Relaxed structures: Sc3CoIn3Ge2

In Sc3CoIn3Ge2, one Ge atom in 6 was replaced by Al, As or Pb. All runs used one cell of 27 atoms, in which the atoms and the lattice relaxed.

Sc3CoIn3Ge2 (P31m), relaxed in r2SCAN:
{"group": "P31m", "cell": {"a": 7.037, "c": 4.029}, "sites": [["Co", "1a", 0, 0, 0.9999], ["Ge", "2b", "1/3", "2/3", 0.4999], ["In", "3c", 0, 0.7555, 0.5001], ["Sc", "3c", 0, 0.3969, 0]]}

Sc3CoIn3Ge2 (started in P31m), relaxed in PBEsol:
{"group": "P-62m", "cell": {"a": 7.0, "c": 3.972}, "sites": [["Co", "1a", 0, 0, 0], ["Ge", "2d", "1/3", "2/3", 0.5], ["In", "3g", 0, 0.2453, 0.5], ["Sc", "3f", 0, 0.6017, 0]]}

Sc3CoIn3Ge2 (P31m), relaxed in HSE06:
{"group": "P31m", "cell": {"a": 7.027, "c": 4.029}, "sites": [["Co", "1a", 0, 0, 0.0002], ["Ge", "2b", "1/3", "2/3", 0.4999], ["In", "3c", 0, 0.2445, 0.5], ["Sc", "3c", 0, 0.6035, 0.9999]]}

Al substituting for Ge in Sc3CoIn3Ge2 (P31m), 1 in 6, relaxed in r2SCAN:
{"group": "R3", "cell": {"a": 12.207, "c": 12.106}, "sites": [["Al", "3a", 0, 0, 0.4999], ["Co", "9b", 0.0017, 0.3343, 0.6667], ["Ge", "3a", 0, 0, 0.1668], ["Ge", "3a", 0, 0, 0.8331], ["Ge", "9b", 0, 0.6677, 0.1666], ["In", "9b", 0.1609, 0.4148, 0.8341], ["In", "9b", 0.163, 0.4143, 0.4995], ["In", "9b", 0.1661, 0.4198, 0.1666], ["Sc", "9b", 0.0687, 0.8681, 0.0001], ["Sc", "9b", 0.0688, 0.8665, 0.3316], ["Sc", "9b", 0.0695, 0.8665, 0.6681]]}

Al substituting for Ge in Sc3CoIn3Ge2 (P31m), 1 in 6, relaxed in PBEsol:
{"group": "R3", "cell": {"a": 12.144, "c": 11.933}, "sites": [["Al", "3a", 0, 0, 0.1665], ["Co", "9b", 0.0018, 0.3343, 0.3334], ["Ge", "3a", 0, 0, 0.4992], ["Ge", "3a", 0, 0, 0.834], ["Ge", "9b", 0.0002, 0.6677, 0.8333], ["In", "9b", 0.1617, 0.4151, 0.501], ["In", "9b", 0.1636, 0.4147, 0.1661], ["In", "9b", 0.1662, 0.4197, 0.8331], ["Sc", "9b", 0.0676, 0.8678, 0.6668], ["Sc", "9b", 0.0683, 0.8657, 0.9982], ["Sc", "9b", 0.0688, 0.8657, 0.3348]]}

Al substituting for Ge in Sc3CoIn3Ge2 (P31m), 1 in 6, relaxed in HSE06:
{"group": "R3", "cell": {"a": 12.195, "c": 12.098}, "sites": [["Al", "3a", 0, 0, 0.1666], ["Co", "9b", 0.0017, 0.3344, 0.3334], ["Ge", "3a", 0, 0, 0.4997], ["Ge", "3a", 0, 0, 0.8334], ["Ge", "9b", 0, 0.6676, 0.8333], ["In", "9b", 0.1611, 0.4148, 0.5007], ["In", "9b", 0.1631, 0.4143, 0.1662], ["In", "9b", 0.1661, 0.4195, 0.8333], ["Sc", "9b", 0.0689, 0.8683, 0.6667], ["Sc", "9b", 0.0691, 0.8667, 0.9983], ["Sc", "9b", 0.0697, 0.8667, 0.3348]]}

As substituting for Ge in Sc3CoIn3Ge2 (P31m), 1 in 6, relaxed in r2SCAN:
{"group": "R3", "cell": {"a": 12.213, "c": 12.057}, "sites": [["As", "3a", 0, 0, 0.1669], ["Co", "9b", 0, 0.3331, 0.3333], ["Ge", "3a", 0, 0, 0.4986], ["Ge", "3a", 0, 0, 0.8345], ["Ge", "9b", 0.0008, 0.6674, 0.1667], ["In", "9b", 0.159, 0.4086, 0.8332], ["In", "9b", 0.1629, 0.4156, 0.1666], ["In", "9b", 0.1647, 0.4151, 0.5002], ["Sc", "9b", 0.0681, 0.8679, 0.6665], ["Sc", "9b", 0.0691, 0.8677, 0.0012], ["Sc", "9b", 0.0692, 0.8671, 0.3323]]}

As substituting for Ge in Sc3CoIn3Ge2 (P31m), 1 in 6, relaxed in PBEsol:
{"group": "R3", "cell": {"a": 12.147, "c": 11.89}, "sites": [["As", "3a", 0, 0, 0.5003], ["Co", "9b", 0.0001, 0.3332, 0.6667], ["Ge", "3a", 0, 0, 0.1676], ["Ge", "3a", 0, 0, 0.8321], ["Ge", "9b", 0.0007, 0.6671, 0.5], ["In", "9b", 0.16, 0.4093, 0.1666], ["In", "9b", 0.1635, 0.4157, 0.4999], ["In", "9b", 0.165, 0.4153, 0.8334], ["Sc", "9b", 0.0673, 0.8675, 0.9997], ["Sc", "9b", 0.068, 0.8674, 0.3348], ["Sc", "9b", 0.0682, 0.8668, 0.6655]]}

As substituting for Ge in Sc3CoIn3Ge2 (P31m), 1 in 6, relaxed in HSE06:
{"group": "R3", "cell": {"a": 12.193, "c": 12.054}, "sites": [["As", "3a", 0, 0, 0.1668], ["Co", "9b", 0.0005, 0.3336, 0], ["Ge", "3a", 0, 0, 0.4987], ["Ge", "3a", 0, 0, 0.8345], ["Ge", "9b", 0.0007, 0.6673, 0.1667], ["In", "9b", 0.1593, 0.4091, 0.8331], ["In", "9b", 0.163, 0.4156, 0.1668], ["In", "9b", 0.1646, 0.4151, 0.5001], ["Sc", "9b", 0.0684, 0.8679, 0.6666], ["Sc", "9b", 0.0694, 0.8673, 0.3324], ["Sc", "9b", 0.0695, 0.8677, 0.001]]}

Pb substituting for Ge in Sc3CoIn3Ge2 (P31m), 1 in 6, relaxed in r2SCAN:
{"group": "R3", "cell": {"a": 12.305, "c": 12.151}, "sites": [["Co", "9b", 0.0043, 0.3353, 0.3331], ["Ge", "3a", 0, 0, 0.4986], ["Ge", "3a", 0, 0, 0.8351], ["Ge", "9b", 0.0004, 0.6659, 0.8336], ["In", "9b", 0.1562, 0.4055, 0.8319], ["In", "9b", 0.1629, 0.4161, 0.1649], ["In", "9b", 0.1652, 0.4149, 0.5025], ["Pb", "3a", 0, 0, 0.1677], ["Sc", "9b", 0.0679, 0.87, 0.6665], ["Sc", "9b", 0.0719, 0.8648, 0.9973], ["Sc", "9b", 0.0729, 0.8638, 0.3364]]}

Pb substituting for Ge in Sc3CoIn3Ge2 (P31m), 1 in 6, relaxed in PBEsol:
{"group": "R3", "cell": {"a": 12.241, "c": 11.972}, "sites": [["Co", "9b", 0.0048, 0.336, 0.3331], ["Ge", "3a", 0, 0, 0.498], ["Ge", "3a", 0, 0, 0.8355], ["Ge", "9b", 0.0003, 0.6658, 0.8335], ["In", "9b", 0.1569, 0.4057, 0.8321], ["In", "9b", 0.1634, 0.4163, 0.1645], ["In", "9b", 0.1657, 0.4153, 0.5027], ["Pb", "3a", 0, 0, 0.1678], ["Sc", "9b", 0.0666, 0.8695, 0.6664], ["Sc", "9b", 0.0705, 0.8639, 0.9974], ["Sc", "9b", 0.0722, 0.8632, 0.3363]]}

Pb substituting for Ge in Sc3CoIn3Ge2 (P31m), 1 in 6, relaxed in HSE06:
{"group": "R3", "cell": {"a": 12.286, "c": 12.147}, "sites": [["Co", "9b", 0.004, 0.3353, 0.3332], ["Ge", "3a", 0, 0, 0.4984], ["Ge", "3a", 0, 0, 0.8353], ["Ge", "9b", 0.0004, 0.666, 0.8335], ["In", "9b", 0.1564, 0.4058, 0.8321], ["In", "9b", 0.163, 0.416, 0.1649], ["In", "9b", 0.1652, 0.415, 0.5024], ["Pb", "3a", 0, 0, 0.1676], ["Sc", "9b", 0.0683, 0.8703, 0.6664], ["Sc", "9b", 0.0722, 0.865, 0.9975], ["Sc", "9b", 0.0732, 0.864, 0.3362]]}
